Relaxed structures: Si7C6Ge

The amount of Al in Si7C6Ge was varied, by putting it in place of one Si atom (site 2 of 7) in cells of 28 and 14 atoms. In each cell the atoms and the lattice relaxed.

Si7C6Ge (Cm), relaxed in r2SCAN (VASP):
{"group": "Cm", "cell": {"a": 10.607, "b": 3.146, "c": 9.668, "beta": 95.8}, "sites": [["C", "2a", 0.0674, 0.5, 0.2817], ["C", "2a", 0.142, 0, 0.5498], ["C", "2a", 0.286, 0, 0.1644], ["C", "2a", 0.3584, 0.5, 0.4315], ["C", "2a", 0.4358, 0, 0.7028], ["C", "2a", 0.4936, 0.5, 0.0102], ["Ge", "2a", 0.2173, 0.5, 0.8527], ["Si", "2a", 0.0317, 0, 0.3833], ["Si", "2a", 0.0992, 0.5, 0.6441], ["Si", "2a", 0.1695, 0, 0.0064], ["Si", "2a", 0.2485, 0.5, 0.2627], ["Si", "2a", 0.3217, 0, 0.5328], ["Si", "2a", 0.4227, 0.5, 0.8156], ["Si", "2a", 0.4563, 0, 0.112]]}

Si7C6Ge (Cm), relaxed in PBE (GPAW):
{"group": "Cm", "cell": {"a": 10.687, "b": 3.151, "c": 9.774, "beta": 95.89}, "sites": [["C", "2a", 0.0673, 0.5, 0.2812], ["C", "2a", 0.1419, 0, 0.5487], ["C", "2a", 0.2865, 0, 0.1654], ["C", "2a", 0.3585, 0.5, 0.4317], ["C", "2a", 0.4358, 0, 0.7023], ["C", "2a", 0.493, 0.5, 0.01], ["Ge", "2a", 0.2178, 0.5, 0.8513], ["Si", "2a", 0.0312, 0, 0.3829], ["Si", "2a", 0.0985, 0.5, 0.642], ["Si", "2a", 0.1687, 0, 0.01], ["Si", "2a", 0.2483, 0.5, 0.2638], ["Si", "2a", 0.3215, 0, 0.5329], ["Si", "2a", 0.425, 0.5, 0.8152], ["Si", "2a", 0.456, 0, 0.1125]]}

Al substituting for Si (site 2 of 7) in Si7C6Ge (Cm), 7.14% Al, relaxed in r2SCAN (VASP):
28
Lattice="5.3365 1.5632 -0.0094 -0.0011 6.2562 -0.0007 -0.9863 -3.129 9.7084" pbc="T T T"
Ge 2.862 3.122 1.468
Ge 2.839 6.262 1.459
Si 0.615 -0.005 1.764
Si 0.624 3.134 1.781
C 0.341 4.701 2.779
C 0.404 1.555 2.874
Si 3.962 3.134 3.477
Si 3.949 6.247 3.459
C 3.389 1.563 4.371
C 3.482 4.691 4.364
Al 1.456 4.69 4.514
Si 1.439 1.564 4.572
C 0.927 0.051 5.559
C 0.95 3.074 5.57
Si 4.404 1.573 5.98
Si 4.424 4.681 5.972
C 3.906 -0.001 6.958
C 3.892 3.127 6.98
Si 1.947 0.007 7.13
Si 1.952 3.117 7.14
C 1.45 -1.563 8.114
C 1.462 1.56 8.147
Si -0.423 -1.563 8.59
Si -0.418 1.562 8.605
Si 2.545 -1.565 9.608
C -0.92 -0.01 9.602
Si 2.556 1.562 9.631
C -0.933 3.137 9.59

Al substituting for Si (site 2 of 7) in Si7C6Ge (Cm), 7.14% Al, relaxed in PBE (GPAW):
28
Lattice="5.3744 1.5735 -0.0093 -0.0011 6.2977 -0.0007 -0.993 -3.1497 9.786" pbc="T T T"
Ge 2.882 3.141 1.485
Ge 2.858 6.303 1.475
Si 0.605 -0.003 1.775
Si 0.614 3.154 1.793
C 0.342 4.733 2.801
C 0.408 1.566 2.899
Si 3.994 3.154 3.517
Si 3.979 6.29 3.499
C 3.412 1.573 4.415
C 3.506 4.722 4.408
Al 1.466 4.722 4.548
Si 1.45 1.574 4.606
C 0.933 0.052 5.6
C 0.956 3.095 5.612
Si 4.437 1.584 6.033
Si 4.458 4.712 6.026
C 3.935 -0.001 7.017
C 3.92 3.148 7.04
Si 1.962 0.008 7.183
Si 1.968 3.138 7.194
C 1.458 -1.574 8.169
C 1.471 1.57 8.204
Si -0.423 -1.573 8.657
Si -0.417 1.572 8.674
Si 2.567 -1.576 9.672
C -0.92 -0.01 9.677
Si 2.579 1.572 9.696
C -0.934 3.158 9.664

Al substituting for Si (site 2 of 7) in Si7C6Ge (Cm), 14.3% Al, relaxed in r2SCAN (VASP):
14
Lattice="0 -3.1097 0 -5.3671 1.5549 0.0188 1.0097 0 -9.8177" pbc="T T T"
Ge -1.501 -1.555 -8.291
Si -3.754 -1.555 -8.049
C -4 0 -7.024
Si -0.35 -1.555 -6.29
C -0.84 0 -5.392
Al -2.883 0 -5.243
C -3.448 -1.555 -4.099
Si 0.069 0 -3.752
C -0.47 -1.555 -2.75
Si -2.416 -1.555 -2.564
C -2.918 0 -1.547
Si -4.809 0 -1.12
C -5.317 -1.555 -0.113
Si -1.809 0 -0.076

Al substituting for Si (site 2 of 7) in Si7C6Ge (Cm), 14.3% Al, relaxed in PBE (GPAW):
14
Lattice="0 -3.1298 0 -5.405 1.5649 0.0185 1.0159 0 -9.8973" pbc="T T T"
Ge -1.514 -1.565 -8.35
Si -3.797 -1.565 -8.12
C -4.03 0 -7.082
Si -0.348 -1.565 -6.329
C -0.845 0 -5.427
Al -2.904 0 -5.289
C -3.473 -1.565 -4.135
Si 0.072 0 -3.776
C -0.473 -1.565 -2.769
Si -2.432 -1.565 -2.588
C -2.941 0 -1.568
Si -4.841 0 -1.131
C -5.35 -1.565 -0.118
Si -1.819 0 -0.088
